AgIn6Bi (P4/mmm)

The starting structure is a calculated one from the Alexandria database (agm005764375).

The geometry is from r2SCAN (our DFT code, 500 eV cutoff) under symmetry constraints. Values from the hybrid HSE06 (our DFT code), PBEsol (our DFT code) and the machine-learned potential MACE-MPA-0 follow a separate relaxation.

Computing times, on virtual CPUs of a shared AMD EPYC server
Method | k-points | One run
r2SCAN (our DFT code) | 8×8×5 | 66 s on 1 CPU
r2SCAN (VASP) | 8×8×5 | not given
PBEsol (our DFT code) | 8×8×5 | 37 s on 1 CPU
MS0 (VASP) | 8×8×5 | not given
r2SCAN+SOC (our DFT code) | 8×8×5 | 67 s on 2 CPUs
HSE06 (our DFT code) | 7×7×4 | 44 s on 6 CPUs
MACE-MPA-0 | n/a | under 1 s on 1 CPU
One run is the wall time to compute the 8-atom cell from scratch, at fixed geometry with those k-points, plus any analysis of its bands, orbitals and charges, which differs between methods.

A machine-learned potential finds that this structure, once disturbed, distorts and gains at least 8 meV per atom. HSE06 tends to make a metal's bands too wide and its moments too large, so a GGA is often nearer to measurement. The density of states is a broadened average over interpolated bands, and can be 20% or more from the value at the Fermi level itself.

Tetragonal, P4/mmm (No. 123), with a = 4.835 Å, c = 8.843 Å
Ag 1a (0, 0, 0)
In 1c (1/2, 1/2, 0), 1d (1/2, 1/2, 1/2), 4i (0, 1/2, 0.230)
Bi 1b (0, 0, 1/2)

Property | r2SCAN | HSE06 | PBEsol | MACE-MPA-0
Formation energy (eV/atom) | 0.054 | 0.038 | 0.033 | 0.029
Volume per atom (Å³) | 25.84 | 26.15 | 24.97 | 26.67
Bulk modulus (GPa) | n/a | n/a | n/a | 36
Density of states at E_F (states/eV per atom) | 0.41 | 0.31 | 0.42 | n/a
Highest phonon at Γ (cm⁻¹) | n/a | 105 | 115 | 102

It has no band gap in r2SCAN, and the states at the Fermi level are mainly In p and In s. It has none in HSE06 either.

At 0 K, PBEsol finds a vibration that is very soft or unstable. In r2SCAN it is unstable against its elements.